Computed properties of Ba2P (Fm-3m)

This crystal was modelled from Ba2As (Fm-3m) by replacing As by P.

The geometry is from r2SCAN (our DFT code, 500 eV cutoff) under symmetry constraints. Values from the hybrid HSE06 (our DFT code) follow a separate relaxation.

Computing times, on virtual CPUs of a shared AMD EPYC server
Method | k-points | One run
r2SCAN (our DFT code) | 8×8×8 | 18 s on 1 CPU
r2SCAN+D3(BJ) (our DFT code) | 8×8×8 | 7.7 s on 1 CPU
r2SCAN-L (VASP) | 8×8×8 | not given
HSE06 (our DFT code) | 7×7×7 | 35 s on 2 CPUs
HISS+SOC (our DFT code) | 7×7×7 | 69 s on 8 CPUs
One run is the wall time to compute the 3-atom cell from scratch, at fixed geometry with those k-points, plus any analysis of its bands, orbitals and charges, which differs between methods.

The formation energy's elemental references include orthorhombic P. The plasma energy is the unscreened one, from the bands' slopes on the Fermi surface, which was sampled on a fine grid of its own, and not on the k-mesh. It is not the plasmon's energy, which is shifted by transitions between bands. Among metals that have been measured, Drude fits to optical data mostly come within 10% of such values for simple and noble metals. They are up to about 40% lower for transition metals and their compounds, and lower still for strongly correlated ones. The resistivity is only the part that phonons cause in a perfect, ordered crystal, by the Boltzmann equation with harmonic phonons and no thermal expansion. ABINIT's is scaled to our DFT code's PBEsol plasma energy. In tests, half of 74 compounds measured 1.1 to 2 times r2SCAN's value, or 1.2 to 2.1 times PBEsol's, in part from their defects. A quarter measured more, carbides often several times as much, and a few about a third less than was computed. HSE06 tends to make a metal's bands too wide and its moments too large, so a GGA is often nearer to measurement.

The crystal is cubic (Fm-3m). Its primitive cell in JSON:
{"lattice_angstrom": [[0.0, 3.8423, 3.8423], [3.8423, 0.0, 3.8423], [3.8423, 3.8423, 0.0]], "species": ["P", "Ba", "Ba"], "fractional": [[0.0, 0.0, 0.0], [0.25, 0.25, 0.25], [0.75, 0.75, 0.75]]}

Formation energy (eV/atom): r2SCAN gives −1.023, HSE06 gives −0.934
Volume per atom (Å³): r2SCAN gives 37.82, HSE06 gives 37.54
Resistivity from phonons at 300 K (mean over directions), in μΩ cm: r2SCAN gives 55.5
Drude plasma energy (mean over directions), in eV: r2SCAN gives 2.70

It has no band gap in r2SCAN, and the states at the Fermi level are mainly Ba d. It has none in HSE06 or HISS+SOC either. In ABINIT, PBEsol gives a resistivity from phonons at 300 K (mean over directions) of 62.8 μΩ cm (while in our DFT code it gives 72.4 μΩ cm). PBEsol in our DFT code disagrees on the resistivity from phonons at 300 K (mean over directions), giving 72.4 μΩ cm.

At 0 K, r2SCAN finds no imaginary vibration in a supercell of 24 atoms.